Relaxed structures: TaSiC2

One point defect at a time was put into TaSiC2: C vacancy (next to 1 Si and 3 Ta); Ta-on-Si antisite; Li interstitial. The perfect cell has 32 atoms. Its lattice was held, and the atoms relaxed.

A neutral Ta-on-Si antisite in TaSiC2 (P63mc), 32-atom cell, relaxed in PBE (VASP):
{"group": "P3m1", "cell": {"a": 6.425, "c": 11.13}, "sites": [["C", "1a", 0, 0, 0.0285], ["C", "1a", 0, 0, 0.5094], ["C", "1b", "1/3", "2/3", 0.7381], ["C", "1c", "2/3", "1/3", 0.2366], ["C", "3d", 0.1685, 0.337, 0.24], ["C", "3d", 0.3604, 0.1802, 0.7397], ["C", "3d", 0.5013, 0.0025, 0.0107], ["C", "3d", 0.5022, 0.0044, 0.5134], ["Si", "1a", 0, 0, 0.1949], ["Si", "3d", 0.5002, 0.0005, 0.1862], ["Si", "3d", 0.5014, 0.0028, 0.6858], ["Ta", "1a", 0, 0, 0.704], ["Ta", "1b", "1/3", "2/3", 0.9335], ["Ta", "1c", "2/3", "1/3", 0.4321], ["Ta", "3d", 0.1685, 0.337, 0.434], ["Ta", "3d", 0.3187, 0.1593, 0.9339]]}

A neutral Li interstitial in TaSiC2 (P63mc), 32-atom cell, relaxed in PBE (VASP):
{"group": "P3m1", "cell": {"a": 6.425, "c": 11.13}, "sites": [["C", "1a", 0, 0, 0.7369], ["C", "1b", "1/3", "2/3", 0.2359], ["C", "1c", "2/3", "1/3", 0.009], ["C", "1c", "2/3", "1/3", 0.5196], ["C", "3d", 0.0011, 0.5006, 0.7366], ["C", "3d", 0.162, 0.324, 0.5069], ["C", "3d", 0.1666, 0.3331, 0.0103], ["C", "3d", 0.3327, 0.1663, 0.2308], ["Li", "1a", 0, 0, 0.5663], ["Si", "1c", "2/3", "1/3", 0.185], ["Si", "1c", "2/3", "1/3", 0.6883], ["Si", "3d", 0.1667, 0.3334, 0.1838], ["Si", "3d", 0.171, 0.3419, 0.688], ["Ta", "1a", 0, 0, 0.9322], ["Ta", "1b", "1/3", "2/3", 0.432], ["Ta", "3d", 0.0005, 0.5002, 0.9317], ["Ta", "3d", 0.3529, 0.1764, 0.4242]]}
